Relaxed structures: Ge2Bi2Te5

Biaxial strain was applied to Ge2Bi2Te5 in the (100) plane. Positive strain is tensile. Indices refer to the conventional cell of the ordered crystal (Cm). The atoms and the rest of the lattice relaxed, so that the only stress is the imposed one.

Ge2Bi2Te5 (Cm), unstable to distortion according to a learned potential, relaxed in HSE06 (VASP):
{"group": "Cm", "cell": {"a": 13.721, "b": 6.132, "c": 9.694, "beta": 133.29}, "sites": [["Bi", "2a", 0.1744, 0.5, 0.7793], ["Bi", "2a", 0.311, 0, 0.2054], ["Ge", "2a", 0.0739, 0, 0.3551], ["Ge", "2a", 0.4871, 0, 0.9746], ["Te", "2a", 0.0089, 0, 0.0197], ["Te", "2a", 0.1046, 0.5, 0.405], ["Te", "2a", 0.2248, 0, 0.8218], ["Te", "2a", 0.3133, 0.5, 0.217], ["Te", "2a", 0.402, 0, 0.622]]}

Ge2Bi2Te5 (Cm), -0.8% biaxial strain in the (100) plane, relaxed in HSE06 (VASP):
{"group": "Cm", "cell": {"a": 13.667, "b": 6.084, "c": 9.617, "beta": 132.81}, "sites": [["Bi", "2a", 0.1737, 0.5, 0.778], ["Bi", "2a", 0.3102, 0, 0.2057], ["Ge", "2a", 0.0731, 0, 0.3555], ["Ge", "2a", 0.4877, 0, 0.976], ["Te", "2a", 0.0095, 0, 0.019], ["Te", "2a", 0.1041, 0.5, 0.4031], ["Te", "2a", 0.2258, 0, 0.8215], ["Te", "2a", 0.3137, 0.5, 0.2195], ["Te", "2a", 0.4022, 0, 0.6217]]}

Ge2Bi2Te5 (Cm), -0.8% biaxial strain in the (100) plane, relaxed in PBEsol (VASP):
{"group": "Cm", "cell": {"a": 13.487, "b": 6.049, "c": 9.488, "beta": 134.04}, "sites": [["Bi", "2a", 0.1806, 0.5, 0.792], ["Bi", "2a", 0.3153, 0, 0.2102], ["Ge", "2a", 0.0829, 0, 0.3627], ["Ge", "2a", 0.4888, 0, 0.9838], ["Te", "2a", 0.0023, 0, 0.0059], ["Te", "2a", 0.1131, 0.5, 0.4042], ["Te", "2a", 0.2137, 0, 0.8042], ["Te", "2a", 0.3116, 0.5, 0.2268], ["Te", "2a", 0.3917, 0, 0.6103]]}

Ge2Bi2Te5 (Cm), -0.8% biaxial strain in the (100) plane, relaxed in r2SCAN (VASP):
{"group": "Cm", "cell": {"a": 13.729, "b": 6.125, "c": 9.644, "beta": 132.81}, "sites": [["Bi", "2a", 0.1749, 0.5, 0.7799], ["Bi", "2a", 0.3109, 0, 0.2069], ["Ge", "2a", 0.0723, 0, 0.3533], ["Ge", "2a", 0.4848, 0, 0.9738], ["Te", "2a", 0.0084, 0, 0.017], ["Te", "2a", 0.1051, 0.5, 0.4033], ["Te", "2a", 0.2248, 0, 0.8206], ["Te", "2a", 0.3158, 0.5, 0.2229], ["Te", "2a", 0.403, 0, 0.6224]]}

Ge2Bi2Te5 (Cm), +0.8% biaxial strain in the (100) plane, relaxed in HSE06 (VASP):
{"group": "Cm", "cell": {"a": 13.773, "b": 6.182, "c": 9.771, "beta": 133.71}, "sites": [["Bi", "2a", 0.175, 0.5, 0.7807], ["Bi", "2a", 0.3116, 0, 0.2043], ["Ge", "2a", 0.0746, 0, 0.3547], ["Ge", "2a", 0.4866, 0, 0.973], ["Te", "2a", 0.0084, 0, 0.0207], ["Te", "2a", 0.1049, 0.5, 0.4071], ["Te", "2a", 0.2239, 0, 0.822], ["Te", "2a", 0.3131, 0.5, 0.2151], ["Te", "2a", 0.4018, 0, 0.6224]]}

Ge2Bi2Te5 (Cm), +0.8% biaxial strain in the (100) plane, relaxed in PBEsol (VASP):
{"group": "Cm", "cell": {"a": 13.612, "b": 6.146, "c": 9.637, "beta": 134.91}, "sites": [["Bi", "2a", 0.1062, 0, 0.7903], ["Bi", "2a", 0.3898, 0.5, 0.2075], ["Ge", "2a", 0.0066, 0.5, 0.0192], ["Ge", "2a", 0.2208, 0.5, 0.6358], ["Te", "2a", 0.0898, 0.5, 0.7794], ["Te", "2a", 0.2071, 0, 0.5943], ["Te", "2a", 0.2806, 0.5, 0.3884], ["Te", "2a", 0.4065, 0, 0.1948], ["Te", "2a", 0.4926, 0.5, 0.9903]]}

Ge2Bi2Te5 (Cm), +0.8% biaxial strain in the (100) plane, relaxed in r2SCAN (VASP):
{"group": "Cm", "cell": {"a": 13.825, "b": 6.224, "c": 9.798, "beta": 133.77}, "sites": [["Bi", "2a", 0.1768, 0.5, 0.7834], ["Bi", "2a", 0.313, 0, 0.2059], ["Ge", "2a", 0.0742, 0, 0.3529], ["Ge", "2a", 0.4836, 0, 0.9705], ["Te", "2a", 0.0071, 0, 0.0186], ["Te", "2a", 0.1063, 0.5, 0.4074], ["Te", "2a", 0.2223, 0, 0.8207], ["Te", "2a", 0.3147, 0.5, 0.2181], ["Te", "2a", 0.402, 0, 0.6226]]}

Ge2Bi2Te5 (Cm), +1.6% biaxial strain in the (100) plane, relaxed in HSE06 (VASP):
{"group": "Cm", "cell": {"a": 13.825, "b": 6.231, "c": 9.848, "beta": 134.14}, "sites": [["Bi", "2a", 0.1757, 0.5, 0.7823], ["Bi", "2a", 0.3123, 0, 0.2027], ["Ge", "2a", 0.0754, 0, 0.3544], ["Ge", "2a", 0.4863, 0, 0.9713], ["Te", "2a", 0.0077, 0, 0.0216], ["Te", "2a", 0.1054, 0.5, 0.4094], ["Te", "2a", 0.223, 0, 0.8221], ["Te", "2a", 0.3127, 0.5, 0.2131], ["Te", "2a", 0.4015, 0, 0.6231]]}

Ge2Bi2Te5 (Cm), +1.6% biaxial strain in the (100) plane, relaxed in PBEsol (VASP):
{"group": "Cm", "cell": {"a": 13.656, "b": 6.195, "c": 9.609, "beta": 134.64}, "sites": [["Bi", "2a", 0.1099, 0, 0.4267], ["Bi", "2a", 0.3922, 0.5, 0.5761], ["Ge", "2a", 0.279, 0, 0.193], ["Ge", "2a", 0.4922, 0, 0.0053], ["Te", "2a", 0.0094, 0, 0.0072], ["Te", "2a", 0.0947, 0.5, 0.3839], ["Te", "2a", 0.2201, 0, 0.828], ["Te", "2a", 0.2942, 0.5, 0.1815], ["Te", "2a", 0.4082, 0, 0.5985]]}

Ge2Bi2Te5 (Cm), +1.6% biaxial strain in the (100) plane, relaxed in r2SCAN (VASP):
{"group": "Cm", "cell": {"a": 13.873, "b": 6.273, "c": 9.876, "beta": 134.2}, "sites": [["Bi", "2a", 0.1776, 0.5, 0.785], ["Bi", "2a", 0.3138, 0, 0.2044], ["Ge", "2a", 0.075, 0, 0.3526], ["Ge", "2a", 0.4833, 0, 0.9689], ["Te", "2a", 0.0066, 0, 0.0196], ["Te", "2a", 0.107, 0.5, 0.4099], ["Te", "2a", 0.2212, 0, 0.8207], ["Te", "2a", 0.314, 0.5, 0.2157], ["Te", "2a", 0.4015, 0, 0.6233]]}

Ge2Bi2Te5 (Cm), +1.6% biaxial strain in the (100) plane, other dimensions held, relaxed in HSE06 (VASP):
{"group": "Cm", "cell": {"a": 13.826, "b": 6.231, "c": 9.849, "beta": 133.73}, "sites": [["Bi", "2a", 0.1751, 0.5, 0.7809], ["Bi", "2a", 0.3118, 0, 0.203], ["Ge", "2a", 0.0734, 0, 0.3529], ["Ge", "2a", 0.4864, 0, 0.9714], ["Te", "2a", 0.0087, 0, 0.0227], ["Te", "2a", 0.104, 0.5, 0.4082], ["Te", "2a", 0.225, 0, 0.8246], ["Te", "2a", 0.3122, 0.5, 0.2115], ["Te", "2a", 0.4032, 0, 0.6249]]}

Ge2Bi2Te5 (Cm), +1.6% biaxial strain in the (100) plane, other dimensions held, relaxed in PBEsol (VASP):
{"group": "Cm", "cell": {"a": 13.659, "b": 6.195, "c": 9.668, "beta": 134.65}, "sites": [["Bi", "2a", 0.107, 0, 0.7912], ["Bi", "2a", 0.3909, 0.5, 0.2089], ["Ge", "2a", 0.0082, 0.5, 0.0213], ["Ge", "2a", 0.2207, 0.5, 0.6362], ["Te", "2a", 0.0933, 0.5, 0.7837], ["Te", "2a", 0.2057, 0, 0.5937], ["Te", "2a", 0.2796, 0.5, 0.3865], ["Te", "2a", 0.4045, 0, 0.1917], ["Te", "2a", 0.49, 0.5, 0.9867]]}

Ge2Bi2Te5 (Cm), +1.6% biaxial strain in the (100) plane, other dimensions held, relaxed in r2SCAN (VASP):
{"group": "Cm", "cell": {"a": 13.882, "b": 6.273, "c": 9.876, "beta": 133.78}, "sites": [["Bi", "2a", 0.1768, 0.5, 0.7835], ["Bi", "2a", 0.3132, 0, 0.2044], ["Ge", "2a", 0.073, 0, 0.3511], ["Ge", "2a", 0.4834, 0, 0.9689], ["Te", "2a", 0.0076, 0, 0.0207], ["Te", "2a", 0.1054, 0.5, 0.4088], ["Te", "2a", 0.2233, 0, 0.8231], ["Te", "2a", 0.3139, 0.5, 0.2145], ["Te", "2a", 0.4033, 0, 0.625]]}
